Computed properties of Au2PbPSb (Amm2)

The starting structure is that of Au2PbP2 (Cmcm), with half of the P replaced by Sb in one ordered arrangement.

Method
Structure relaxed by PBE in the program VASP. Relaxed separately: the machine-learned potential SevenNet-l3i5.

Computing times, on virtual CPUs of a shared server
Method | k-points | One run
PBE (VASP) | 3×9×9 | 3.3 min on 4 CPUs
SevenNet-l3i5 | n/a | under 1 s on 1 CPU
One run is the wall time to compute the 10-atom cell from scratch, at fixed geometry with those k-points, plus any analysis of its bands, orbitals and charges, which differs between methods.

A machine-learned potential finds that this structure, once disturbed, distorts and gains at least 11 meV per atom. The density of states is a broadened average over interpolated bands, and can be 20% or more from the value at the Fermi level itself. The formation energy's elemental references include orthorhombic P.

Structure
data_Au2PbPSb
_symmetry_space_group_name_H-M 'Amm2'
_symmetry_Int_Tables_number 38
_cell_length_a 12.092
_cell_length_b 3.616
_cell_length_c 12.181
_cell_angle_alpha 90
_cell_angle_beta 90
_cell_angle_gamma 90
loop_
_atom_site_label
_atom_site_fract_x
_atom_site_fract_y
_atom_site_fract_z
P1 0.3099 0 0.197
Sb1 0.211 0 0.8037
Au1 0.2699 0 0.0096
Au2 0.5 0 0.2228
Au3 0 0 0.7636
Pb1 0.5 0 0.4708
Pb2 0 0 0.5221

Properties
Method | Formation energy (eV/atom) | Volume per atom (Å³) | Density of states at E_F (states/eV per atom)
PBE | 0.002 | 26.63 | 0.39
SevenNet-l3i5 | 0.008 | 26.49 | n/a

It has no band gap in PBE.

Stability
At 0 K, SevenNet-l3i5 finds it unstable, with imaginary vibration at the zone centre (down to 44i cm⁻¹).